Relaxed structures: Ti2Ru3Ni2Al3

Films of Ti2Ru3Ni2Al3 were cut with (100) or (110) faces. Each has the bulk's composition, and bare surfaces. Indices refer to the conventional cell of the ordered crystal (C2/m). The in-plane lattice was held at the bulk's, and all atoms relaxed.

Ti2Ru3Ni2Al3 (C2/m), relaxed in PBEsol:
{"group": "C2/m", "cell": {"a": 12.325, "b": 4.234, "c": 5.185, "beta": 105.06}, "sites": [["Al", "2b", 0, 0.5, 0], ["Al", "4i", 0.1031, 0, 0.4028], ["Ni", "4i", 0.1962, 0.5, 0.2898], ["Ru", "2d", 0, 0.5, 0.5], ["Ru", "4i", 0.1037, 0, 0.9029], ["Ti", "4i", 0.1999, 0.5, 0.7923]]}

Ti2Ru3Ni2Al3 (C2/m), relaxed in r2SCAN+rVV10:
{"group": "C2/m", "cell": {"a": 12.361, "b": 4.234, "c": 5.186, "beta": 104.97}, "sites": [["Al", "2b", 0, 0.5, 0], ["Al", "4i", 0.102, 0, 0.4016], ["Ni", "4i", 0.1964, 0.5, 0.2906], ["Ru", "2d", 0, 0.5, 0.5], ["Ru", "4i", 0.1039, 0, 0.9034], ["Ti", "4i", 0.1998, 0.5, 0.7914]]}

The (100) surface of Ti2Ru3Ni2Al3 (C2/m), 11.9 Å film, relaxed in r2SCAN:
20
Lattice="4.2444 0 0 0 5.1985 0 0 0 23.7095" pbc="T T F"
Ti 0 5.003 6.526
Ni 0 2.305 6.772
Al 2.122 3.253 7.533
Ru 2.122 0.674 7.567
Ru 0 4.156 8.835
Al 0 1.511 8.94
Al 2.122 5.026 10.026
Ru 2.122 2.426 10.108
Ni 0 0.681 11.25
Ti 0 3.321 11.263
Ti 2.122 1.494 12.446
Ni 2.122 4.135 12.459
Ru 0 2.389 13.602
Al 0 4.988 13.684
Al 2.122 3.305 14.77
Ru 2.122 0.66 14.875
Ru 0 4.142 16.142
Al 0 1.563 16.177
Ni 2.122 2.511 16.938
Ti 2.122 5.011 17.184

The (100) surface of Ti2Ru3Ni2Al3 (C2/m), 11.9 Å film, relaxed in PBEsol:
20
Lattice="4.2344 0 0 0 5.1852 0 0 0 23.7095" pbc="T T F"
Ti 0 4.988 6.556
Ni 0 2.29 6.792
Al 2.117 3.243 7.536
Ru 2.117 0.669 7.592
Ru 0 4.141 8.848
Al 0 1.504 8.958
Al 2.117 5.012 10.048
Ru 2.117 2.423 10.114
Ni 0 0.68 11.254
Ti 0 3.309 11.27
Ti 2.117 1.494 12.44
Ni 2.117 4.124 12.455
Ru 0 2.38 13.595
Al 0 4.977 13.662
Al 2.117 3.299 14.752
Ru 2.117 0.662 14.862
Ru 0 4.134 16.117
Al 0 1.56 16.173
Ni 2.117 2.514 16.917
Ti 2.117 5.001 17.154

The (100) surface of Ti2Ru3Ni2Al3 (C2/m), 11.9 Å film, relaxed in r2SCAN+rVV10:
20
Lattice="4.2342 0 0 0 5.1864 0 0 0 23.7095" pbc="T T F"
Ti 0 4.989 6.529
Ni 0 2.299 6.78
Al 2.117 3.247 7.541
Ru 2.117 0.674 7.576
Ru 0 4.145 8.842
Al 0 1.507 8.946
Al 2.117 5.014 10.031
Ru 2.117 2.42 10.111
Ni 0 0.679 11.252
Ti 0 3.315 11.265
Ti 2.117 1.49 12.445
Ni 2.117 4.125 12.458
Ru 0 2.384 13.599
Al 0 4.976 13.679
Al 2.117 3.297 14.764
Ru 2.117 0.659 14.868
Ru 0 4.131 16.134
Al 0 1.558 16.169
Ni 2.117 2.505 16.93
Ti 2.117 5.001 17.181

The (110) surface of Ti2Ru3Ni2Al3 (C2/m), 8.0 Å film, relaxed in r2SCAN:
20
Lattice="5.1985 0.0023 0 -1.6023 6.3492 0 0 0 20.1568" pbc="T T F"
Ru -0.782 5.085 6.638
Al 1.814 5.152 6.557
Ti 3.517 2.964 7.267
Ni 0.959 2.98 7.481
Al 0.025 0.72 8.007
Ru 2.627 0.721 8.044
Ti 0.09 4.825 8.852
Ni 2.704 4.831 8.887
Ru 4.364 2.573 9.648
Al 1.78 2.573 9.721
Al 3.42 0.283 10.436
Ru 0.836 0.283 10.509
Ni 0.893 4.374 11.27
Ti 3.508 4.38 11.305
Al -0.024 2.134 12.149
Ru 2.573 2.135 12.113
Ni 2.638 6.225 12.676
Ti 0.081 6.242 12.889
Ru -0.819 4.118 13.518
Al 1.783 4.053 13.6

The (110) surface of Ti2Ru3Ni2Al3 (C2/m), 8.0 Å film, relaxed in PBEsol:
20
Lattice="5.1852 -0.0002 0 -1.6013 6.3164 0 0 0 20.1568" pbc="T T F"
Al 1.827 5.134 6.559
Ru -0.756 5.04 6.659
Ti 3.511 2.94 7.282
Ni 0.959 2.958 7.484
Al 0.025 0.711 7.989
Ru 2.618 0.721 8.055
Ti 0.091 4.795 8.862
Ni 2.705 4.807 8.883
Ru 4.356 2.55 9.651
Al 1.778 2.573 9.721
Al 3.407 0.266 10.436
Ru 0.83 0.289 10.506
Ni 0.879 4.348 11.274
Ti 3.493 4.36 11.295
Ru 2.568 2.118 12.102
Al -0.025 2.127 12.168
Ni 2.625 6.197 12.673
Ti 0.073 6.215 12.875
Ru -0.846 4.115 13.498
Al 1.757 4.021 13.597

The (110) surface of Ti2Ru3Ni2Al3 (C2/m), 8.0 Å film, relaxed in r2SCAN+rVV10:
20
Lattice="5.1864 0.002 0 -1.5989 6.3344 0 0 0 20.1568" pbc="T T F"
Ru -0.78 5.076 6.644
Al 1.809 5.142 6.555
Ti 3.507 2.955 7.267
Ni 0.954 2.974 7.484
Al 0.024 0.719 8.011
Ru 2.619 0.719 8.048
Ti 0.09 4.813 8.856
Ni 2.698 4.819 8.888
Ru 4.353 2.567 9.649
Al 1.775 2.569 9.721
Al 3.412 0.28 10.436
Ru 0.834 0.282 10.508
Ni 0.891 4.365 11.269
Ti 3.498 4.37 11.301
Al -0.023 2.128 12.146
Ru 2.568 2.13 12.109
Ni 2.634 6.209 12.673
Ti 0.081 6.229 12.89
Ru -0.818 4.105 13.513
Al 1.779 4.041 13.602
